Relaxed structures: TiB2

Shear strain was applied to TiB2 between [1-100] and [11-20]. The strain is the decrease of the right angle between them, in hundredths of a radian. Only the atoms relaxed in the strained cells.

TiB2 (P6/mmm), relaxed in r2SCAN (our DFT code):
{"group": "P6/mmm", "cell": {"a": 3.025, "c": 3.222}, "sites": [["B", "2d", "1/3", "2/3", 0.5], ["Ti", "1a", 0, 0, 0]]}

TiB2 (P6/mmm), relaxed in rVV10 (our DFT code):
{"group": "P6/mmm", "cell": {"a": 3.032, "c": 3.238}, "sites": [["B", "2d", "1/3", "2/3", 0.5], ["Ti", "1a", 0, 0, 0]]}

TiB2 (P6/mmm), relaxed in r2SCAN+rVV10 (our DFT code):
{"group": "P6/mmm", "cell": {"a": 3.023, "c": 3.215}, "sites": [["B", "2d", "1/3", "2/3", 0.5], ["Ti", "1a", 0, 0, 0]]}

TiB2 (P6/mmm), relaxed in HSE06 (our DFT code):
{"group": "P6/mmm", "cell": {"a": 3.015, "c": 3.199}, "sites": [["B", "2d", "1/3", "2/3", 0.5], ["Ti", "1a", 0, 0, 0]]}

TiB2 (P6/mmm), +1.12% shear strain between [1-100] and [11-20], relaxed in r2SCAN (our DFT code):
{"group": "P2/m", "cell": {"a": 3.01, "b": 3.222, "c": 3.025, "beta": 119.52}, "sites": [["B", "2n", 0.3333, 0.5, 0.6669], ["Ti", "1a", 0, 0, 0]]}

TiB2 (P6/mmm), +1.12% shear strain between [1-100] and [11-20], relaxed in PBEsol (VASP):
{"group": "P2/m", "cell": {"a": 3.004, "b": 3.186, "c": 3.019, "beta": 119.52}, "sites": [["B", "2n", 0.3333, 0.5, 0.6671], ["Ti", "1a", 0, 0, 0]]}

TiB2 (P6/mmm), +1.12% shear strain between [1-100] and [11-20], relaxed in rVV10 (our DFT code):
{"group": "P2/m", "cell": {"a": 3.017, "b": 3.238, "c": 3.032, "beta": 119.52}, "sites": [["B", "2n", 0.3333, 0.5, 0.6669], ["Ti", "1a", 0, 0, 0]]}

TiB2 (P6/mmm), +1.12% shear strain between [1-100] and [11-20], relaxed in r2SCAN+rVV10 (our DFT code):
{"group": "P2/m", "cell": {"a": 3.008, "b": 3.215, "c": 3.023, "beta": 119.52}, "sites": [["B", "2n", 0.3333, 0.5, 0.6669], ["Ti", "1a", 0, 0, 0]]}

TiB2 (P6/mmm), +1.12% shear strain between [1-100] and [11-20], relaxed in HSE06 (our DFT code):
{"group": "P2/m", "cell": {"a": 3.0, "b": 3.199, "c": 3.015, "beta": 119.52}, "sites": [["B", "2n", 0.3333, 0.5, 0.6669], ["Ti", "1a", 0, 0, 0]]}

TiB2 (P6/mmm), +1.12% shear strain between [1-100] and [11-20], relaxed in LDA (CP2K):
{"group": "P2/m", "cell": {"a": 2.977, "b": 3.157, "c": 2.991, "beta": 119.52}, "sites": [["B", "2n", 0.3333, 0.5, 0.667], ["Ti", "1a", 0, 0, 0]]}

TiB2 (P6/mmm), +2.25% shear strain between [1-100] and [11-20], relaxed in r2SCAN (our DFT code):
{"group": "P2/m", "cell": {"a": 2.996, "b": 3.222, "c": 3.025, "beta": 119.03}, "sites": [["B", "2n", 0.3332, 0.5, 0.6672], ["Ti", "1a", 0, 0, 0]]}

TiB2 (P6/mmm), +2.25% shear strain between [1-100] and [11-20], relaxed in PBEsol (VASP):
{"group": "P2/m", "cell": {"a": 2.99, "b": 3.186, "c": 3.019, "beta": 119.03}, "sites": [["B", "2n", 0.3333, 0.5, 0.6674], ["Ti", "1a", 0, 0, 0]]}

TiB2 (P6/mmm), +2.25% shear strain between [1-100] and [11-20], relaxed in rVV10 (our DFT code):
{"group": "P2/m", "cell": {"a": 3.002, "b": 3.238, "c": 3.032, "beta": 119.03}, "sites": [["B", "2n", 0.3333, 0.5, 0.6672], ["Ti", "1a", 0, 0, 0]]}

TiB2 (P6/mmm), +2.25% shear strain between [1-100] and [11-20], relaxed in r2SCAN+rVV10 (our DFT code):
{"group": "P2/m", "cell": {"a": 2.993, "b": 3.215, "c": 3.023, "beta": 119.03}, "sites": [["B", "2n", 0.3332, 0.5, 0.6672], ["Ti", "1a", 0, 0, 0]]}

TiB2 (P6/mmm), +2.25% shear strain between [1-100] and [11-20], relaxed in HSE06 (our DFT code):
{"group": "P2/m", "cell": {"a": 2.985, "b": 3.199, "c": 3.015, "beta": 119.03}, "sites": [["B", "2n", 0.3332, 0.5, 0.6671], ["Ti", "1a", 0, 0, 0]]}

TiB2 (P6/mmm), +2.25% shear strain between [1-100] and [11-20], relaxed in LDA (CP2K):
{"group": "P2/m", "cell": {"a": 2.962, "b": 3.157, "c": 2.991, "beta": 119.03}, "sites": [["B", "2n", 0.3333, 0.5, 0.6674], ["Ti", "1a", 0, 0, 0]]}

TiB2 (P6/mmm), +3.38% shear strain between [1-100] and [11-20], relaxed in r2SCAN (our DFT code):
{"group": "P2/m", "cell": {"a": 2.981, "b": 3.222, "c": 3.025, "beta": 118.54}, "sites": [["B", "2n", 0.3332, 0.5, 0.6674], ["Ti", "1a", 0, 0, 0]]}

TiB2 (P6/mmm), +3.38% shear strain between [1-100] and [11-20], relaxed in PBEsol (VASP):
{"group": "P2/m", "cell": {"a": 2.975, "b": 3.186, "c": 3.019, "beta": 118.54}, "sites": [["B", "2n", 0.3332, 0.5, 0.6678], ["Ti", "1a", 0, 0, 0]]}

TiB2 (P6/mmm), +3.38% shear strain between [1-100] and [11-20], relaxed in rVV10 (our DFT code):
{"group": "P2/m", "cell": {"a": 2.988, "b": 3.238, "c": 3.032, "beta": 118.54}, "sites": [["B", "2n", 0.3332, 0.5, 0.6675], ["Ti", "1a", 0, 0, 0]]}

TiB2 (P6/mmm), +3.38% shear strain between [1-100] and [11-20], relaxed in r2SCAN+rVV10 (our DFT code):
{"group": "P2/m", "cell": {"a": 2.979, "b": 3.215, "c": 3.023, "beta": 118.54}, "sites": [["B", "2n", 0.3332, 0.5, 0.6675], ["Ti", "1a", 0, 0, 0]]}

TiB2 (P6/mmm), +3.38% shear strain between [1-100] and [11-20], relaxed in HSE06 (our DFT code):
{"group": "P2/m", "cell": {"a": 2.971, "b": 3.199, "c": 3.015, "beta": 118.54}, "sites": [["B", "2n", 0.3331, 0.5, 0.6673], ["Ti", "1a", 0, 0, 0]]}

TiB2 (P6/mmm), +3.38% shear strain between [1-100] and [11-20], relaxed in LDA (CP2K):
{"group": "P2/m", "cell": {"a": 2.948, "b": 3.157, "c": 2.992, "beta": 118.54}, "sites": [["B", "2n", 0.3332, 0.5, 0.6678], ["Ti", "1a", 0, 0, 0]]}
